Relaxed structures: Ge2Al2Te5

Biaxial strain was applied to Ge2Al2Te5 in the (0001) plane. Positive strain is tensile. Indices refer to the conventional cell of the ordered crystal (P-3m1). The atoms and the rest of the lattice relaxed, so that the only stress is the imposed one.

Ge2Al2Te5 (P-3m1), relaxed in rev-vdW-DF2 (Quantum ESPRESSO):
{"group": "P-3m1", "cell": {"a": 4.104, "c": 16.855}, "sites": [["Al", "2c", 0, 0, 0.3207], ["Ge", "2d", "1/3", "2/3", 0.8948], ["Te", "1a", 0, 0, 0], ["Te", "2d", "1/3", "2/3", 0.2108], ["Te", "2d", "1/3", "2/3", 0.5985]]}

Ge2Al2Te5 (P-3m1), relaxed in LDA (VASP):
{"group": "P-3m1", "cell": {"a": 4.037, "c": 16.439}, "sites": [["Al", "2c", 0, 0, 0.3214], ["Ge", "2d", "1/3", "2/3", 0.8945], ["Te", "1a", 0, 0, 0], ["Te", "2d", "1/3", "2/3", 0.211], ["Te", "2d", "1/3", "2/3", 0.5959]]}

Ge2Al2Te5 (P-3m1), -2.4% biaxial strain in the (0001) plane, relaxed in rev-vdW-DF2 (Quantum ESPRESSO):
{"group": "P-3m1", "cell": {"a": 4.006, "c": 17.172}, "sites": [["Al", "2c", 0, 0, 0.3202], ["Ge", "2d", "1/3", "2/3", 0.8944], ["Te", "1a", 0, 0, 0], ["Te", "2d", "1/3", "2/3", 0.2118], ["Te", "2d", "1/3", "2/3", 0.5981]]}

Ge2Al2Te5 (P-3m1), -2.4% biaxial strain in the (0001) plane, relaxed in LDA (VASP):
{"group": "P-3m1", "cell": {"a": 3.94, "c": 16.786}, "sites": [["Al", "2c", 0, 0, 0.3206], ["Ge", "2d", "1/3", "2/3", 0.8942], ["Te", "1a", 0, 0, 0], ["Te", "2d", "1/3", "2/3", 0.2116], ["Te", "2d", "1/3", "2/3", 0.596]]}

Ge2Al2Te5 (P-3m1), -1.2% biaxial strain in the (0001) plane, relaxed in rev-vdW-DF2 (Quantum ESPRESSO):
{"group": "P-3m1", "cell": {"a": 4.055, "c": 17.014}, "sites": [["Al", "2c", 0, 0, 0.3204], ["Ge", "2d", "1/3", "2/3", 0.8946], ["Te", "1a", 0, 0, 0], ["Te", "2d", "1/3", "2/3", 0.2113], ["Te", "2d", "1/3", "2/3", 0.5984]]}

Ge2Al2Te5 (P-3m1), -1.2% biaxial strain in the (0001) plane, relaxed in LDA (VASP):
{"group": "P-3m1", "cell": {"a": 3.989, "c": 16.614}, "sites": [["Al", "2c", 0, 0, 0.321], ["Ge", "2d", "1/3", "2/3", 0.8944], ["Te", "1a", 0, 0, 0], ["Te", "2d", "1/3", "2/3", 0.2113], ["Te", "2d", "1/3", "2/3", 0.596]]}

Ge2Al2Te5 (P-3m1), +1.2% biaxial strain in the (0001) plane, relaxed in rev-vdW-DF2 (Quantum ESPRESSO):
{"group": "P-3m1", "cell": {"a": 4.153, "c": 16.685}, "sites": [["Al", "2c", 0, 0, 0.3211], ["Ge", "2d", "1/3", "2/3", 0.895], ["Te", "1a", 0, 0, 0], ["Te", "2d", "1/3", "2/3", 0.2105], ["Te", "2d", "1/3", "2/3", 0.5985]]}

Ge2Al2Te5 (P-3m1), +1.2% biaxial strain in the (0001) plane, relaxed in LDA (VASP):
{"group": "P-3m1", "cell": {"a": 4.086, "c": 16.246}, "sites": [["Al", "2c", 0, 0, 0.3219], ["Ge", "2d", "1/3", "2/3", 0.8946], ["Te", "1a", 0, 0, 0], ["Te", "2d", "1/3", "2/3", 0.2107], ["Te", "2d", "1/3", "2/3", 0.5957]]}

Ge2Al2Te5 (P-3m1), +2.4% biaxial strain in the (0001) plane, relaxed in rev-vdW-DF2 (Quantum ESPRESSO):
{"group": "P-3m1", "cell": {"a": 4.203, "c": 16.512}, "sites": [["Al", "2c", 0, 0, 0.3215], ["Ge", "2d", "1/3", "2/3", 0.8951], ["Te", "1a", 0, 0, 0], ["Te", "2d", "1/3", "2/3", 0.2103], ["Te", "2d", "1/3", "2/3", 0.5984]]}

Ge2Al2Te5 (P-3m1), +2.4% biaxial strain in the (0001) plane, relaxed in LDA (VASP):
{"group": "P-3m1", "cell": {"a": 4.134, "c": 16.049}, "sites": [["Al", "2c", 0, 0, 0.3226], ["Ge", "2d", "1/3", "2/3", 0.8946], ["Te", "1a", 0, 0, 0], ["Te", "2d", "1/3", "2/3", 0.2106], ["Te", "2d", "1/3", "2/3", 0.5952]]}

Ge2Al2Te5 (P-3m1), +2.4% biaxial strain in the (0001) plane, other dimensions held, relaxed in rev-vdW-DF2 (Quantum ESPRESSO):
{"group": "P-3m1", "cell": {"a": 4.203, "c": 16.852}, "sites": [["Al", "2c", 0, 0, 0.3178], ["Ge", "2d", "1/3", "2/3", 0.8963], ["Te", "1a", 0, 0, 0], ["Te", "2d", "1/3", "2/3", 0.2077], ["Te", "2d", "1/3", "2/3", 0.6034]]}

Ge2Al2Te5 (P-3m1), +2.4% biaxial strain in the (0001) plane, other dimensions held, relaxed in LDA (VASP):
{"group": "P-3m1", "cell": {"a": 4.134, "c": 16.434}, "sites": [["Al", "2c", 0, 0, 0.3183], ["Ge", "2d", "1/3", "2/3", 0.896], ["Te", "1a", 0, 0, 0], ["Te", "2d", "1/3", "2/3", 0.2076], ["Te", "2d", "1/3", "2/3", 0.6012]]}
